Relaxed structures: ZrMoN2

One point defect at a time was put into ZrMoN2: Zr vacancy; C interstitial. The perfect cell has 32 atoms. Its lattice was held, and the atoms relaxed.

A neutral Zr vacancy in ZrMoN2 (P-6m2), 32-atom cell, relaxed in PBE (VASP):
{"group": "P-6m2", "cell": {"a": 7.316, "c": 8.924}, "sites": [["Mo", "2i", "2/3", "1/3", 0.2477], ["Mo", "6n", 0.1571, 0.3143, 0.2624], ["N", "1e", "2/3", "1/3", 0], ["N", "1f", "2/3", "1/3", 0.5], ["N", "2g", 0, 0, 0.262], ["N", "3j", 0.1676, 0.3352, 0], ["N", "3k", 0.1669, 0.3338, 0.5], ["N", "6n", 0.0114, 0.5057, 0.2507], ["Zr", "1a", 0, 0, 0], ["Zr", "3j", 0.0001, 0.5, 0], ["Zr", "3k", 0.5007, 0.0014, 0.5]]}

A neutral C interstitial in ZrMoN2 (P-6m2), 32-atom cell, relaxed in PBE (VASP):
33
Lattice="7.3155 0 0 -3.6578 6.3354 0 0 0 8.9243" pbc="T T T"
Mo 1.551 0.965 1.972
Mo 5.669 1.055 1.972
N 3.601 1.296 1.972
N -0.028 2.249 1.972
C 2.915 2.515 1.972
Mo -0.068 4.218 1.972
Mo 3.692 4.426 1.972
N -1.755 5.262 1.972
N 1.703 5.254 1.972
Zr 3.672 2.184 4.146
N 1.838 1.078 4.2
N 5.484 1.114 4.197
N 0.068 4.272 4.196
N 3.683 4.3 4.204
Zr -1.789 5.306 4.24
Zr 1.865 5.347 4.216
Zr 0.008 2.159 4.251
Mo 1.878 1.11 6.434
Mo 5.464 1.153 6.434
N 0.03 2.134 6.434
N 3.659 2.178 6.434
Mo 3.711 4.241 6.434
Mo -0.028 4.261 6.434
N 1.864 5.344 6.434
N -1.829 5.355 6.434
Zr 0.008 2.159 8.618
Zr -1.789 5.306 8.629
N 1.838 1.078 8.669
N 5.484 1.114 8.672
Zr 3.672 2.184 8.722
N 0.068 4.272 8.673
N 3.683 4.3 8.665
Zr 1.865 5.347 8.653
